Ge7S2Se5 (C2/m)

The starting structure is that of GeSe (Fm-3m), with 2/7 of the Se replaced by S in one ordered arrangement.

Method
The geometry is from PBEsol (GPAW, 550 eV cutoff) under symmetry constraints. Single-point runs followed with the hybrid PBE0@PBE (GPAW) and mBJ (VASP). Values from the machine-learned potential PET-MAD-S 1.6 follow a separate relaxation.

Computing times, on virtual CPUs of a shared server
Method | k-points | One run
PBEsol (GPAW) | 8×8×4 | 4.5 min on 8 CPUs
mBJ (VASP) | 8×8×4 | not given
PBE0@PBE (GPAW) | 4×4×2 | 7.2 min on 4 CPUs
PET-MAD-S 1.6 | n/a | under 1 s on 1 CPU
One run is the wall time to compute the 14-atom cell from scratch, at fixed geometry with those k-points, plus any analysis of its bands, orbitals and charges, which differs between methods.

A machine-learned potential finds that this structure, once disturbed, distorts and gains at least 27 meV per atom. The PBE0@PBE k-mesh misses a band edge, which was reached by a step of 0.28 eV along the PBEsol bands. The formation energy's elemental references include the S8 molecule. A review of the runs doubts the band gap from PBE0@PBE (GPAW), as the step to a band edge, which was taken from another method's bands, may not hold here.

Structure
data_Ge7S2Se5
_symmetry_space_group_name_H-M 'C2/m'
_symmetry_Int_Tables_number 12
_cell_length_a 16.929
_cell_length_b 3.887
_cell_length_c 9.516
_cell_angle_alpha 90
_cell_angle_beta 112.03
_cell_angle_gamma 90
loop_
_atom_site_label
_atom_site_fract_x
_atom_site_fract_y
_atom_site_fract_z
S1 0.5703 0 0.209
Ge1 0.4314 0 0.2833
Ge2 0.7111 0 0.1462
Ge3 0.1405 0 0.4192
Ge4 0 0 0
Se1 0.2886 0 0.3623
Se2 0.8562 0 0.0707
Se3 0 0 0.5

Properties
Property | Method and value
Band gap (eV) | PBE0@PBE gives 0.00, mBJ gives 0.03
Formation energy (eV/atom) | PBEsol gives −0.259, PET-MAD-S 1.6 gives −0.144
Volume per atom (Å³) | PBEsol gives 20.73, PET-MAD-S 1.6 gives 21.90
Bulk modulus (GPa) | PET-MAD-S 1.6 gives 40

Stability
At 0 K, PET-MAD-S 1.6 finds it unstable, with imaginary vibration at the zone centre (down to 105i cm⁻¹).